Relaxed structures: ScInAl2N4

The amount of P in ScInAl2N4 was varied, by putting it in place of one N atom (site 4 of 5) in cells of 64 and 16 atoms. In each cell the atoms and the lattice relaxed.

ScInAl2N4 (R-3m), relaxed in r2SCAN (our DFT code):
{"group": "R-3m", "cell": {"a": 3.056, "c": 60.07}, "sites": [["Al", "6c", 0, 0, 0.314], ["Al", "6c", 0, 0, 0.4342], ["In", "6c", 0, 0, 0.1899], ["N", "3a", 0, 0, 0], ["N", "3b", 0, 0, 0.5], ["N", "6c", 0, 0, 0.1193], ["N", "6c", 0, 0, 0.2512], ["N", "6c", 0, 0, 0.3713], ["Sc", "6c", 0, 0, 0.0601]]}

ScInAl2N4 (R-3m), relaxed in PBEsol (our DFT code):
{"group": "R-3m", "cell": {"a": 3.052, "c": 59.931}, "sites": [["Al", "6c", 0, 0, 0.314], ["Al", "6c", 0, 0, 0.434], ["In", "6c", 0, 0, 0.19], ["N", "3a", 0, 0, 0], ["N", "3b", 0, 0, 0.5], ["N", "6c", 0, 0, 0.1191], ["N", "6c", 0, 0, 0.2514], ["N", "6c", 0, 0, 0.3714], ["Sc", "6c", 0, 0, 0.06]]}

ScInAl2N4 (R-3m), relaxed in GAM (VASP):
{"group": "R-3m", "cell": {"a": 3.086, "c": 60.625}, "sites": [["Al", "6c", 0, 0, 0.3141], ["Al", "6c", 0, 0, 0.4339], ["In", "6c", 0, 0, 0.1902], ["N", "3a", 0, 0, 0], ["N", "3b", 0, 0, 0.5], ["N", "6c", 0, 0, 0.1188], ["N", "6c", 0, 0, 0.2516], ["N", "6c", 0, 0, 0.3713], ["Sc", "6c", 0, 0, 0.0598]]}

ScInAl2N4 (R-3m), relaxed in r2SCAN+D3(BJ) (our DFT code):
{"group": "R-3m", "cell": {"a": 3.044, "c": 59.855}, "sites": [["Al", "6c", 0, 0, 0.3141], ["Al", "6c", 0, 0, 0.4342], ["In", "6c", 0, 0, 0.19], ["N", "3a", 0, 0, 0], ["N", "3b", 0, 0, 0.5], ["N", "6c", 0, 0, 0.1193], ["N", "6c", 0, 0, 0.2512], ["N", "6c", 0, 0, 0.3713], ["Sc", "6c", 0, 0, 0.06]]}

P substituting for N (site 4 of 5) in ScInAl2N4 (R-3m), 3.12% P, relaxed in r2SCAN (our DFT code):
{"group": "R3m", "cell": {"a": 6.162, "c": 60.481}, "sites": [["Al", "3a", 0, 0, 0.3143], ["Al", "3a", 0, 0, 0.4344], ["Al", "3a", 0, 0, 0.5649], ["Al", "3a", 0, 0, 0.6861], ["Al", "9b", 0.0052, 0.5026, 0.5646], ["Al", "9b", 0.1671, 0.3343, 0.7678], ["Al", "9b", 0.1721, 0.3443, 0.0206], ["Al", "9b", 0.1817, 0.3634, 0.6485], ["In", "3a", 0, 0, 0.1894], ["In", "3a", 0, 0, 0.8099], ["In", "9b", 0.0001, 0.5001, 0.8099], ["In", "9b", 0.0007, 0.5004, 0.1892], ["N", "3a", 0, 0, 0.0004], ["N", "3a", 0, 0, 0.1195], ["N", "3a", 0, 0, 0.2497], ["N", "3a", 0, 0, 0.373], ["N", "3a", 0, 0, 0.4996], ["N", "3a", 0, 0, 0.7493], ["N", "3a", 0, 0, 0.8797], ["N", "9b", 0.0004, 0.5002, 0.7493], ["N", "9b", 0.001, 0.5005, 0.6286], ["N", "9b", 0.0097, 0.5049, 0.0017], ["N", "9b", 0.1667, 0.3333, 0.4528], ["N", "9b", 0.1667, 0.3334, 0.833], ["N", "9b", 0.1669, 0.3338, 0.2132], ["N", "9b", 0.1672, 0.3343, 0.7054], ["N", "9b", 0.168, 0.3361, 0.5835], ["P", "3a", 0, 0, 0.6298], ["Sc", "3a", 0, 0, 0.0603], ["Sc", "3a", 0, 0, 0.9399], ["Sc", "9b", 0.0114, 0.5057, 0.9379], ["Sc", "9b", 0.1672, 0.3344, 0.3941]]}

P substituting for N (site 4 of 5) in ScInAl2N4 (R-3m), 3.12% P, relaxed in PBEsol (our DFT code):
{"group": "R3m", "cell": {"a": 6.154, "c": 60.332}, "sites": [["Al", "3a", 0, 0, 0.3141], ["Al", "3a", 0, 0, 0.4343], ["Al", "3a", 0, 0, 0.5651], ["Al", "3a", 0, 0, 0.6861], ["Al", "9b", 0.0051, 0.5025, 0.5648], ["Al", "9b", 0.1671, 0.3341, 0.7676], ["Al", "9b", 0.1717, 0.3434, 0.0207], ["Al", "9b", 0.1815, 0.3629, 0.6486], ["In", "3a", 0, 0, 0.1895], ["In", "3a", 0, 0, 0.8098], ["In", "9b", 0.0001, 0.5001, 0.8098], ["In", "9b", 0.0008, 0.5004, 0.1893], ["N", "3a", 0, 0, 0.0006], ["N", "3a", 0, 0, 0.1193], ["N", "3a", 0, 0, 0.2499], ["N", "3a", 0, 0, 0.3731], ["N", "3a", 0, 0, 0.4995], ["N", "3a", 0, 0, 0.749], ["N", "3a", 0, 0, 0.8798], ["N", "9b", 0.0005, 0.5002, 0.749], ["N", "9b", 0.001, 0.5005, 0.6285], ["N", "9b", 0.0091, 0.5046, 0.0016], ["N", "9b", 0.1667, 0.3334, 0.4526], ["N", "9b", 0.1667, 0.3334, 0.833], ["N", "9b", 0.1669, 0.3338, 0.2134], ["N", "9b", 0.1671, 0.3342, 0.7055], ["N", "9b", 0.1681, 0.3361, 0.5837], ["P", "3a", 0, 0, 0.6296], ["Sc", "3a", 0, 0, 0.0603], ["Sc", "3a", 0, 0, 0.94], ["Sc", "9b", 0.0116, 0.5058, 0.9379], ["Sc", "9b", 0.1672, 0.3344, 0.3941]]}

P substituting for N (site 4 of 5) in ScInAl2N4 (R-3m), 3.12% P, relaxed in GAM (VASP):
{"group": "R3m", "cell": {"a": 6.223, "c": 60.987}, "sites": [["Al", "3a", 0, 0, 0.3144], ["Al", "3a", 0, 0, 0.434], ["Al", "3a", 0, 0, 0.5652], ["Al", "3a", 0, 0, 0.6855], ["Al", "9b", 0.0054, 0.5027, 0.565], ["Al", "9b", 0.1673, 0.3346, 0.7673], ["Al", "9b", 0.1726, 0.3451, 0.0205], ["Al", "9b", 0.1826, 0.3652, 0.6484], ["In", "3a", 0, 0, 0.1896], ["In", "3a", 0, 0, 0.8096], ["In", "9b", 0.0001, 0.5001, 0.8096], ["In", "9b", 0.0008, 0.5004, 0.1894], ["N", "3a", 0, 0, 0.0003], ["N", "3a", 0, 0, 0.119], ["N", "3a", 0, 0, 0.2504], ["N", "3a", 0, 0, 0.3731], ["N", "3a", 0, 0, 0.4996], ["N", "3a", 0, 0, 0.7488], ["N", "3a", 0, 0, 0.8803], ["N", "9b", 0.0007, 0.5003, 0.7489], ["N", "9b", 0.001, 0.5005, 0.6285], ["N", "9b", 0.0117, 0.5058, 0.0017], ["N", "9b", 0.1667, 0.3334, 0.8331], ["N", "9b", 0.1667, 0.3334, 0.4523], ["N", "9b", 0.1668, 0.3336, 0.2139], ["N", "9b", 0.1674, 0.3348, 0.7052], ["N", "9b", 0.168, 0.3361, 0.584], ["P", "3a", 0, 0, 0.6303], ["Sc", "3a", 0, 0, 0.06], ["Sc", "3a", 0, 0, 0.9402], ["Sc", "9b", 0.0097, 0.5049, 0.9382], ["Sc", "9b", 0.1673, 0.3346, 0.3938]]}

P substituting for N (site 4 of 5) in ScInAl2N4 (R-3m), 3.12% P, relaxed in r2SCAN+D3(BJ) (our DFT code):
{"group": "R3m", "cell": {"a": 6.138, "c": 60.257}, "sites": [["Al", "3a", 0, 0, 0.3142], ["Al", "3a", 0, 0, 0.4344], ["Al", "3a", 0, 0, 0.5649], ["Al", "3a", 0, 0, 0.6861], ["Al", "9b", 0.0051, 0.5025, 0.5646], ["Al", "9b", 0.1671, 0.3342, 0.7677], ["Al", "9b", 0.1719, 0.3438, 0.0205], ["Al", "9b", 0.1814, 0.3629, 0.6486], ["In", "3a", 0, 0, 0.1894], ["In", "3a", 0, 0, 0.8098], ["In", "9b", 0.0001, 0.5001, 0.8098], ["In", "9b", 0.0008, 0.5004, 0.1892], ["N", "3a", 0, 0, 0.0005], ["N", "3a", 0, 0, 0.1195], ["N", "3a", 0, 0, 0.2497], ["N", "3a", 0, 0, 0.3729], ["N", "3a", 0, 0, 0.4996], ["N", "3a", 0, 0, 0.7492], ["N", "3a", 0, 0, 0.8797], ["N", "9b", 0.0004, 0.5002, 0.7492], ["N", "9b", 0.0009, 0.5004, 0.6287], ["N", "9b", 0.0092, 0.5046, 0.0016], ["N", "9b", 0.1667, 0.3334, 0.4528], ["N", "9b", 0.1667, 0.3334, 0.833], ["N", "9b", 0.1669, 0.3338, 0.2132], ["N", "9b", 0.1671, 0.3343, 0.7054], ["N", "9b", 0.1681, 0.3361, 0.5835], ["P", "3a", 0, 0, 0.6297], ["Sc", "3a", 0, 0, 0.0603], ["Sc", "3a", 0, 0, 0.94], ["Sc", "9b", 0.0115, 0.5057, 0.9379], ["Sc", "9b", 0.1672, 0.3344, 0.3941]]}

P substituting for N (site 4 of 5) in ScInAl2N4 (R-3m), 12.5% P, relaxed in r2SCAN (our DFT code):
16
Lattice="1.548 2.6811 0 -1.548 2.6811 0 0 -1.7874 20.9875" pbc="T T T"
N 0 0 0.331
Al 0 3.575 1.585
N 0 1.787 2.617
Sc 0 0 4.006
N 0 3.575 5.308
Al 0 1.787 6.436
N 0 0 7.538
In 0 3.575 8.979
N 0 1.787 10.368
In 0 0 11.757
N 0 3.575 13.2
Al 0 1.787 14.3
N 0 0 15.428
Sc 0 3.575 16.714
P 0 1.787 18.591
Al 0 0 20.248

P substituting for N (site 4 of 5) in ScInAl2N4 (R-3m), 12.5% P, relaxed in PBEsol (our DFT code):
16
Lattice="1.543 2.6725 0 -1.543 2.6725 0 0 -1.7817 21.0008" pbc="T T T"
N 0 0 0.341
Al 0 3.563 1.606
N 0 1.782 2.631
Sc 0 0 4.014
N 0 3.563 5.301
Al 0 1.782 6.433
N 0 0 7.529
In 0 3.563 8.978
N 0 1.782 10.369
In 0 0 11.761
N 0 3.563 13.212
Al 0 1.782 14.307
N 0 0 15.438
Sc 0 3.563 16.71
P 0 1.782 18.597
Al 0 0 20.28

P substituting for N (site 4 of 5) in ScInAl2N4 (R-3m), 12.5% P, relaxed in GAM (VASP):
16
Lattice="1.5593 2.7008 0 -1.5593 2.7008 0 0 -1.8005 21.1423" pbc="T T T"
N 0 0 0.314
Al 0 3.601 1.57
N 0 1.801 2.612
Sc 0 0 4.008
N 0 3.601 5.313
Al 0 1.801 6.456
N 0 0 7.554
In 0 3.601 9.032
N 0 1.801 10.451
In 0 0 11.867
N 0 3.601 13.352
Al 0 1.801 14.446
N 0 0 15.59
Sc 0 3.601 16.879
P 0 1.801 18.743
Al 0 0 20.381

P substituting for N (site 4 of 5) in ScInAl2N4 (R-3m), 12.5% P, relaxed in r2SCAN+D3(BJ) (our DFT code):
16
Lattice="1.5415 2.6699 0 -1.5415 2.6699 0 0 -1.78 20.9115" pbc="T T T"
N 0 0 0.33
Al 0 3.56 1.577
N 0 1.78 2.605
Sc 0 0 3.989
N 0 3.56 5.288
Al 0 1.78 6.411
N 0 0 7.509
In 0 3.56 8.945
N 0 1.78 10.331
In 0 0 11.716
N 0 3.56 13.154
Al 0 1.78 14.251
N 0 0 15.372
Sc 0 3.56 16.656
P 0 1.78 18.526
Al 0 0 20.175
